Relaxed structures: Sc3In2Al2N7

In Sc3In2Al2N7, every In atom was replaced by Ga or Y. Each began in the structure of Sc3In2Al2N7, and the atoms and the lattice relaxed within its symmetry.

Sc3In2Al2N7 (R3m), relaxed in HSE06:
{"group": "R3m", "cell": {"a": 3.125, "c": 53.413}, "sites": [["Al", "3a", 0, 0, 0.7155], ["Al", "3a", 0, 0, 0.855], ["In", "3a", 0, 0, 0.2871], ["In", "3a", 0, 0, 0.5689], ["N", "3a", 0, 0, 0.0698], ["N", "3a", 0, 0, 0.209], ["N", "3a", 0, 0, 0.361], ["N", "3a", 0, 0, 0.5006], ["N", "3a", 0, 0, 0.6462], ["N", "3a", 0, 0, 0.7852], ["N", "3a", 0, 0, 0.9279], ["Sc", "3a", 0, 0, 0.0034], ["Sc", "3a", 0, 0, 0.1431], ["Sc", "3a", 0, 0, 0.4275]]}

Sc3In2Al2N7 (R3m), relaxed in PBEsol:
{"group": "R3m", "cell": {"a": 3.124, "c": 53.366}, "sites": [["Al", "3a", 0, 0, 0.7156], ["Al", "3a", 0, 0, 0.8547], ["In", "3a", 0, 0, 0.2873], ["In", "3a", 0, 0, 0.5688], ["N", "3a", 0, 0, 0.0699], ["N", "3a", 0, 0, 0.2086], ["N", "3a", 0, 0, 0.3611], ["N", "3a", 0, 0, 0.5003], ["N", "3a", 0, 0, 0.6466], ["N", "3a", 0, 0, 0.7851], ["N", "3a", 0, 0, 0.928], ["Sc", "3a", 0, 0, 0.0036], ["Sc", "3a", 0, 0, 0.1428], ["Sc", "3a", 0, 0, 0.4275]]}

Sc3In2Al2N7 (R3m), relaxed in r2SCAN+D3(BJ)-ATM:
{"group": "R3m", "cell": {"a": 3.125, "c": 53.459}, "sites": [["Al", "3a", 0, 0, 0.7155], ["Al", "3a", 0, 0, 0.855], ["In", "3a", 0, 0, 0.2871], ["In", "3a", 0, 0, 0.5689], ["N", "3a", 0, 0, 0.0697], ["N", "3a", 0, 0, 0.2088], ["N", "3a", 0, 0, 0.3611], ["N", "3a", 0, 0, 0.5006], ["N", "3a", 0, 0, 0.6463], ["N", "3a", 0, 0, 0.7852], ["N", "3a", 0, 0, 0.9279], ["Sc", "3a", 0, 0, 0.0034], ["Sc", "3a", 0, 0, 0.143], ["Sc", "3a", 0, 0, 0.4275]]}

Sc3In2Al2N7 (R3m), relaxed in r2SCANh+SOC:
{"group": "R3m", "cell": {"a": 3.125, "c": 53.46}, "sites": [["Al", "3a", 0, 0, 0.7154], ["Al", "3a", 0, 0, 0.8551], ["In", "3a", 0, 0, 0.287], ["In", "3a", 0, 0, 0.5689], ["N", "3a", 0, 0, 0.0697], ["N", "3a", 0, 0, 0.209], ["N", "3a", 0, 0, 0.361], ["N", "3a", 0, 0, 0.5007], ["N", "3a", 0, 0, 0.6462], ["N", "3a", 0, 0, 0.7852], ["N", "3a", 0, 0, 0.9279], ["Sc", "3a", 0, 0, 0.0033], ["Sc", "3a", 0, 0, 0.1431], ["Sc", "3a", 0, 0, 0.4275]]}

Sc3Ga2Al2N7 (R3m), relaxed in HSE06:
{"group": "R3m", "cell": {"a": 3.039, "c": 51.736}, "sites": [["Al", "3a", 0, 0, 0.141], ["Al", "3a", 0, 0, 0.2866], ["Ga", "3a", 0, 0, 0.4287], ["Ga", "3a", 0, 0, 0.7153], ["N", "3a", 0, 0, 0.0721], ["N", "3a", 0, 0, 0.2138], ["N", "3a", 0, 0, 0.3591], ["N", "3a", 0, 0, 0.4962], ["N", "3a", 0, 0, 0.6418], ["N", "3a", 0, 0, 0.7858], ["N", "3a", 0, 0, 0.9315], ["Sc", "3a", 0, 0, 0.0006], ["Sc", "3a", 0, 0, 0.5726], ["Sc", "3a", 0, 0, 0.8549]]}

Sc3Ga2Al2N7 (R3m), relaxed in PBEsol:
{"group": "R3m", "cell": {"a": 3.039, "c": 51.691}, "sites": [["Al", "3a", 0, 0, 0.1412], ["Al", "3a", 0, 0, 0.2865], ["Ga", "3a", 0, 0, 0.4287], ["Ga", "3a", 0, 0, 0.7151], ["N", "3a", 0, 0, 0.072], ["N", "3a", 0, 0, 0.2139], ["N", "3a", 0, 0, 0.3589], ["N", "3a", 0, 0, 0.4964], ["N", "3a", 0, 0, 0.6418], ["N", "3a", 0, 0, 0.786], ["N", "3a", 0, 0, 0.9314], ["Sc", "3a", 0, 0, 0.0004], ["Sc", "3a", 0, 0, 0.5726], ["Sc", "3a", 0, 0, 0.8551]]}

Sc3Ga2Al2N7 (R3m), relaxed in r2SCAN:
{"group": "R3m", "cell": {"a": 3.045, "c": 51.875}, "sites": [["Al", "3a", 0, 0, 0.141], ["Al", "3a", 0, 0, 0.2866], ["Ga", "3a", 0, 0, 0.4287], ["Ga", "3a", 0, 0, 0.7153], ["N", "3a", 0, 0, 0.0721], ["N", "3a", 0, 0, 0.2138], ["N", "3a", 0, 0, 0.3592], ["N", "3a", 0, 0, 0.4961], ["N", "3a", 0, 0, 0.6418], ["N", "3a", 0, 0, 0.7858], ["N", "3a", 0, 0, 0.9316], ["Sc", "3a", 0, 0, 0.0006], ["Sc", "3a", 0, 0, 0.5726], ["Sc", "3a", 0, 0, 0.8549]]}

Sc3Ga2Al2N7 (R3m), relaxed in r2SCAN+D3(BJ)-ATM:
{"group": "R3m", "cell": {"a": 3.038, "c": 51.755}, "sites": [["Al", "3a", 0, 0, 0.141], ["Al", "3a", 0, 0, 0.2866], ["Ga", "3a", 0, 0, 0.4287], ["Ga", "3a", 0, 0, 0.7153], ["N", "3a", 0, 0, 0.0721], ["N", "3a", 0, 0, 0.2138], ["N", "3a", 0, 0, 0.3592], ["N", "3a", 0, 0, 0.4961], ["N", "3a", 0, 0, 0.6418], ["N", "3a", 0, 0, 0.7858], ["N", "3a", 0, 0, 0.9316], ["Sc", "3a", 0, 0, 0.0006], ["Sc", "3a", 0, 0, 0.5726], ["Sc", "3a", 0, 0, 0.8549]]}

Sc3Ga2Al2N7 (R3m), relaxed in r2SCANh+SOC:
{"group": "R3m", "cell": {"a": 3.038, "c": 51.762}, "sites": [["Al", "3a", 0, 0, 0.1409], ["Al", "3a", 0, 0, 0.2866], ["Ga", "3a", 0, 0, 0.4287], ["Ga", "3a", 0, 0, 0.7153], ["N", "3a", 0, 0, 0.0721], ["N", "3a", 0, 0, 0.2138], ["N", "3a", 0, 0, 0.3592], ["N", "3a", 0, 0, 0.496], ["N", "3a", 0, 0, 0.6418], ["N", "3a", 0, 0, 0.7857], ["N", "3a", 0, 0, 0.9315], ["Sc", "3a", 0, 0, 0.0006], ["Sc", "3a", 0, 0, 0.5726], ["Sc", "3a", 0, 0, 0.8548]]}

Sc3Y2Al2N7 (R3m), relaxed in HSE06:
{"group": "R3m", "cell": {"a": 3.182, "c": 54.181}, "sites": [["Al", "3a", 0, 0, 0.1467], ["Al", "3a", 0, 0, 0.2835], ["N", "3a", 0, 0, 0.0725], ["N", "3a", 0, 0, 0.2152], ["N", "3a", 0, 0, 0.3518], ["N", "3a", 0, 0, 0.5008], ["N", "3a", 0, 0, 0.6375], ["N", "3a", 0, 0, 0.7929], ["N", "3a", 0, 0, 0.9295], ["Sc", "3a", 0, 0, 0.5724], ["Sc", "3a", 0, 0, 0.8578], ["Sc", "3a", 0, 0, 0.9945], ["Y", "3a", 0, 0, 0.4328], ["Y", "3a", 0, 0, 0.7121]]}

Sc3Y2Al2N7 (R3m), relaxed in PBEsol:
{"group": "R3m", "cell": {"a": 3.174, "c": 54.006}, "sites": [["Al", "3a", 0, 0, 0.1468], ["Al", "3a", 0, 0, 0.2834], ["N", "3a", 0, 0, 0.0725], ["N", "3a", 0, 0, 0.2152], ["N", "3a", 0, 0, 0.3517], ["N", "3a", 0, 0, 0.501], ["N", "3a", 0, 0, 0.6375], ["N", "3a", 0, 0, 0.793], ["N", "3a", 0, 0, 0.9294], ["Sc", "3a", 0, 0, 0.5723], ["Sc", "3a", 0, 0, 0.8579], ["Sc", "3a", 0, 0, 0.9944], ["Y", "3a", 0, 0, 0.4328], ["Y", "3a", 0, 0, 0.712]]}

Sc3Y2Al2N7 (R3m), relaxed in r2SCAN:
{"group": "R3m", "cell": {"a": 3.189, "c": 54.359}, "sites": [["Al", "3a", 0, 0, 0.7166], ["Al", "3a", 0, 0, 0.8532], ["N", "3a", 0, 0, 0.0705], ["N", "3a", 0, 0, 0.2069], ["N", "3a", 0, 0, 0.3626], ["N", "3a", 0, 0, 0.4992], ["N", "3a", 0, 0, 0.6482], ["N", "3a", 0, 0, 0.7848], ["N", "3a", 0, 0, 0.9275], ["Sc", "3a", 0, 0, 0.0056], ["Sc", "3a", 0, 0, 0.1421], ["Sc", "3a", 0, 0, 0.4276], ["Y", "3a", 0, 0, 0.288], ["Y", "3a", 0, 0, 0.5672]]}

Sc3Y2Al2N7 (R3m), relaxed in r2SCAN+D3(BJ)-ATM:
{"group": "R3m", "cell": {"a": 3.181, "c": 54.232}, "sites": [["Al", "3a", 0, 0, 0.7166], ["Al", "3a", 0, 0, 0.8532], ["N", "3a", 0, 0, 0.0705], ["N", "3a", 0, 0, 0.2069], ["N", "3a", 0, 0, 0.3626], ["N", "3a", 0, 0, 0.4991], ["N", "3a", 0, 0, 0.6483], ["N", "3a", 0, 0, 0.7848], ["N", "3a", 0, 0, 0.9275], ["Sc", "3a", 0, 0, 0.0056], ["Sc", "3a", 0, 0, 0.1421], ["Sc", "3a", 0, 0, 0.4276], ["Y", "3a", 0, 0, 0.288], ["Y", "3a", 0, 0, 0.5671]]}

Sc3Y2Al2N7 (R3m), relaxed in r2SCANh+SOC:
{"group": "R3m", "cell": {"a": 3.183, "c": 54.279}, "sites": [["Al", "3a", 0, 0, 0.1468], ["Al", "3a", 0, 0, 0.2834], ["N", "3a", 0, 0, 0.0725], ["N", "3a", 0, 0, 0.2152], ["N", "3a", 0, 0, 0.3518], ["N", "3a", 0, 0, 0.5008], ["N", "3a", 0, 0, 0.6375], ["N", "3a", 0, 0, 0.793], ["N", "3a", 0, 0, 0.9295], ["Sc", "3a", 0, 0, 0.5724], ["Sc", "3a", 0, 0, 0.8578], ["Sc", "3a", 0, 0, 0.9944], ["Y", "3a", 0, 0, 0.4329], ["Y", "3a", 0, 0, 0.712]]}

Sc3Ga2Al2N7 (R3m), held on the lattice of Sc3In2Al2N7, relaxed in HSE06:
{"group": "R3m", "cell": {"a": 3.125, "c": 53.413}, "sites": [["Al", "3a", 0, 0, 0.7136], ["Al", "3a", 0, 0, 0.8588], ["Ga", "3a", 0, 0, 0.2849], ["Ga", "3a", 0, 0, 0.5713], ["N", "3a", 0, 0, 0.0687], ["N", "3a", 0, 0, 0.214], ["N", "3a", 0, 0, 0.3581], ["N", "3a", 0, 0, 0.5035], ["N", "3a", 0, 0, 0.6411], ["N", "3a", 0, 0, 0.7861], ["N", "3a", 0, 0, 0.9279], ["Sc", "3a", 0, 0, 0.1449], ["Sc", "3a", 0, 0, 0.4275], ["Sc", "3a", 0, 0, 0.9996]]}

Sc3Ga2Al2N7 (R3m), held on the lattice of Sc3In2Al2N7, relaxed in PBEsol:
{"group": "R3m", "cell": {"a": 3.124, "c": 53.366}, "sites": [["Al", "3a", 0, 0, 0.1414], ["Al", "3a", 0, 0, 0.2864], ["Ga", "3a", 0, 0, 0.4287], ["Ga", "3a", 0, 0, 0.7149], ["N", "3a", 0, 0, 0.072], ["N", "3a", 0, 0, 0.214], ["N", "3a", 0, 0, 0.3586], ["N", "3a", 0, 0, 0.4968], ["N", "3a", 0, 0, 0.6418], ["N", "3a", 0, 0, 0.7862], ["N", "3a", 0, 0, 0.9312], ["Sc", "3a", 0, 0, 0.0003], ["Sc", "3a", 0, 0, 0.5725], ["Sc", "3a", 0, 0, 0.8553]]}

Sc3Ga2Al2N7 (R3m), held on the lattice of Sc3In2Al2N7, relaxed in r2SCAN:
{"group": "R3m", "cell": {"a": 3.132, "c": 53.587}, "sites": [["Al", "3a", 0, 0, 0.7136], ["Al", "3a", 0, 0, 0.8588], ["Ga", "3a", 0, 0, 0.2849], ["Ga", "3a", 0, 0, 0.5713], ["N", "3a", 0, 0, 0.0686], ["N", "3a", 0, 0, 0.214], ["N", "3a", 0, 0, 0.3582], ["N", "3a", 0, 0, 0.5035], ["N", "3a", 0, 0, 0.6411], ["N", "3a", 0, 0, 0.7861], ["N", "3a", 0, 0, 0.9279], ["Sc", "3a", 0, 0, 0.1449], ["Sc", "3a", 0, 0, 0.4275], ["Sc", "3a", 0, 0, 0.9996]]}

Sc3Ga2Al2N7 (R3m), held on the lattice of Sc3In2Al2N7, relaxed in r2SCAN+D3(BJ)-ATM:
{"group": "R3m", "cell": {"a": 3.125, "c": 53.459}, "sites": [["Al", "3a", 0, 0, 0.7136], ["Al", "3a", 0, 0, 0.8588], ["Ga", "3a", 0, 0, 0.2849], ["Ga", "3a", 0, 0, 0.5713], ["N", "3a", 0, 0, 0.0686], ["N", "3a", 0, 0, 0.214], ["N", "3a", 0, 0, 0.3582], ["N", "3a", 0, 0, 0.5036], ["N", "3a", 0, 0, 0.6411], ["N", "3a", 0, 0, 0.7861], ["N", "3a", 0, 0, 0.9279], ["Sc", "3a", 0, 0, 0.1449], ["Sc", "3a", 0, 0, 0.4275], ["Sc", "3a", 0, 0, 0.9996]]}

Sc3Ga2Al2N7 (R3m), held on the lattice of Sc3In2Al2N7, relaxed in r2SCANh+SOC:
{"group": "R3m", "cell": {"a": 3.125, "c": 53.46}, "sites": [["Al", "3a", 0, 0, 0.7135], ["Al", "3a", 0, 0, 0.8589], ["Ga", "3a", 0, 0, 0.2848], ["Ga", "3a", 0, 0, 0.5713], ["N", "3a", 0, 0, 0.0686], ["N", "3a", 0, 0, 0.2141], ["N", "3a", 0, 0, 0.3581], ["N", "3a", 0, 0, 0.5036], ["N", "3a", 0, 0, 0.641], ["N", "3a", 0, 0, 0.7861], ["N", "3a", 0, 0, 0.9279], ["Sc", "3a", 0, 0, 0.145], ["Sc", "3a", 0, 0, 0.4275], ["Sc", "3a", 0, 0, 0.9995]]}
